Computed properties of Hf3ZrPt4Ge4 (P-43m)

This crystal was derived from TiPtGe (F-43m) by replacing Ti by Zr, then replacing 75% of the Zr by Hf in an ordered pattern.

Structure relaxed by PBEsol in the program GPAW. Also run on that structure: the hybrid HSEsol (VASP) and r2SCAN (VASP). Relaxed separately: the machine-learned potential PET-OMat-S.

Computing times, on virtual CPUs of a shared server
Method | k-points | One run
PBEsol (GPAW) | 4×4×4 | 2.9 min on 2 CPUs
r2SCAN (VASP) | 4×4×4 | not given
HSEsol (VASP) | 2×2×2 | not given
PET-OMat-S | n/a | under 1 s on 1 CPU
One run is the wall time to compute the 12-atom cell from scratch, at fixed geometry with those k-points, plus any analysis of its bands, orbitals and charges, which differs between methods.

Spin-orbit coupling is left out of the properties listed below, though the crystal holds Pt.

The crystal is cubic (P-43m). Its primitive cell in extended XYZ format, in Å:
12
Lattice="0 0 -6.1148 0 -6.1148 0 -6.1148 0 0" pbc="T T T"
Hf 0 0 0
Hf -3.057 -3.057 0
Hf -3.057 0 -3.057
Zr 0 -3.057 -3.057
Ge -3.057 -3.057 -3.057
Ge 0 0 -3.057
Ge 0 -3.057 0
Ge -3.057 0 0
Pt -1.533 -1.524 -1.524
Pt -4.581 -4.591 -1.524
Pt -4.581 -1.524 -4.591
Pt -1.533 -4.591 -4.591

Property | Method and value
Band gap (eV) | PBEsol gives 1.16, HSEsol gives 1.59, r2SCAN gives 1.34
Formation energy (eV/atom) | PBEsol gives −0.995, PET-OMat-S gives −0.982
Volume per atom (Å³) | PBEsol gives 19.05, PET-OMat-S gives 19.68
Bulk modulus (GPa) | PBEsol gives 164, PET-OMat-S gives 145
Harmonic-mean electron mass (m_e) | PBEsol gives 1.010
Harmonic-mean hole mass (m_e) | PBEsol gives 0.35
Shear modulus (GPa) | PBEsol gives 66, PET-OMat-S gives 57
Debye temperature from elasticity (K) | PBEsol gives 288, PET-OMat-S gives 269

In PBEsol the gap is direct in this ordered cell; the valence edge is mainly Hf d and Pt p; the conduction edge is mainly Pt d and Hf d.

At 0 K, PBEsol finds no imaginary vibration at the zone centre.